Relaxed structures: K2TaNbO6

One point defect at a time was put into K2TaNbO6: O vacancy (next to 2 Ta); H interstitial. The perfect cell has 40 atoms. Its lattice was held, and the atoms relaxed.

A neutral O vacancy (next to 2 Ta) in K2TaNbO6 (P4/mmm), 40-atom cell, relaxed in PBEsol:
{"group": "Immm", "cell": {"a": 7.972, "b": 7.972, "c": 15.944}, "sites": [["K", "8m", 0.2454, 0.5, 0.371], ["K", "8m", 0.246, 0, 0.372], ["Nb", "8l", 0, 0.2489, 0.2504], ["O", "2b", 0, 0.5, 0.5], ["O", "2c", 0, 0, 0.5], ["O", "2d", 0, 0.5, 0], ["O", "4i", 0, 0, 0.2511], ["O", "4j", 0, 0.5, 0.2454], ["O", "8k", 0.25, 0.25, 0.25], ["O", "8l", 0, 0.2371, 0.1215], ["O", "8l", 0, 0.2515, 0.3753], ["O", "8n", 0.2465, 0.2406, 0], ["Ta", "4g", 0, 0.26, 0], ["Ta", "4h", 0, 0.252, 0.5]]}

A neutral H interstitial in K2TaNbO6 (P4/mmm), 40-atom cell, spin-polarized, relaxed in PBEsol:
{"group": "I4/mmm", "cell": {"a": 7.972, "c": 15.944}, "sites": [["H", "2a", 0, 0, 0], ["K", "4e", 0, 0, 0.1379], ["K", "4e", 0, 0, 0.3734], ["K", "8g", 0, 0.5, 0.1272], ["Nb", "8f", 0.25, 0.25, 0.25], ["O", "8i", 0, 0.2342, 0], ["O", "8j", 0, 0.2566, 0.5], ["O", "16m", 0.2493, 0.2493, 0.3756], ["O", "16n", 0, 0.2503, 0.2501], ["Ta", "8h", 0.2492, 0.2492, 0.5]]}
